Trigonal CaZrNP from first principles

CaZrNP was built from CaHfNP (R3m; itself made from ScN by substitution) by replacing Hf by Zr.

How was it computed?
We optimised the atoms and lattice with plane-wave PBE in VASP, keeping the symmetry. For comparison we relaxed it with the machine-learned potential PET-OMAD-S.

Computing times, on virtual CPUs of a shared server
Method | k-points | One run
PBE (VASP) | 11×11×11 | 3.7 min on 1 CPU
PET-OMAD-S | n/a | under 1 s on 1 CPU
One run is the wall time to compute the 4-atom cell from scratch, at fixed geometry with those k-points, plus any analysis of its bands, orbitals and charges, which differs between methods.

The density of states is a broadened average over interpolated bands, and can be 20% or more from the value at the Fermi level itself. The formation energy's elemental references include orthorhombic P. The Fermi velocity is from interpolated bands, which at times puts it 10 to 20% too low.

Where are the atoms?
The crystal is trigonal (R3m). Its primitive cell in extended XYZ format, in Å:
4
Lattice="1.766 3.0588 0 -1.766 3.0588 0 0 -2.0392 6.2811" pbc="T T T"
N 0 4.078 1.34
P 0 0 4.866
Ca 0 2.039 2.963
Zr 0 0 0.253

What does the calculation predict?
Formation energy (eV/atom): PBE gives −1.275, PET-OMAD-S gives −1.377
Volume per atom (Å³): PBE gives 16.97, PET-OMAD-S gives 16.38
Bulk modulus (GPa): PET-OMAD-S gives 117
Density of states at E_F (states/eV per atom): PBE gives 0.16
Mean Fermi velocity (10⁵ m/s): PBE gives 5.3

It has no band gap in PBE, and the states at the Fermi level are mainly Zr d and P p.

What is known of its stability?
At 0 K, PET-OMAD-S finds no imaginary vibration in a supercell of 16 atoms.